Relaxed structures: Cu2MnGeS4

In Cu2MnGeS4, a fraction x of the Ge atoms was replaced by Si. Every composition used one cell of 16 atoms with 2 of these sites, and the atoms and the lattice relaxed.

Cu4Mn2SiGeS8 (Pm), spin-polarized, relaxed in PBE (VASP):
{"group": "Pm", "cell": {"a": 6.223, "b": 7.565, "c": 6.47, "beta": 90.06}, "sites": [["Cu", "2c", 0.009, 0.2518, 0.3237], ["Cu", "2c", 0.5112, 0.2533, 0.674], ["Ge", "1a", 0.0034, 0, 0.8266], ["Mn", "1a", 0.503, 0, 0.16], ["Mn", "1b", 0.0027, 0.5, 0.8457], ["S", "1a", 0.3689, 0, 0.8138], ["S", "1a", 0.8889, 0, 0.1592], ["S", "1b", 0.3893, 0.5, 0.8566], ["S", "1b", 0.8479, 0.5, 0.1834], ["S", "2c", 0.3803, 0.2686, 0.3338], ["S", "2c", 0.879, 0.2433, 0.6592], ["Si", "1b", 0.4997, 0.5, 0.1733]]}

Cu2MnSiS4 (Pmn21), spin-polarized, relaxed in PBE (VASP):
{"group": "Pmn2_1", "cell": {"a": 7.519, "b": 6.422, "c": 6.191}, "sites": [["Cu", "4b", 0.2486, 0.677, 0.0112], ["Mn", "2a", 0, 0.8451, 0.5021], ["S", "2a", 0, 0.187, 0.3504], ["S", "2a", 0, 0.8565, 0.8909], ["S", "4b", 0.233, 0.3354, 0.8822], ["Si", "2a", 0, 0.175, 0.0012]]}
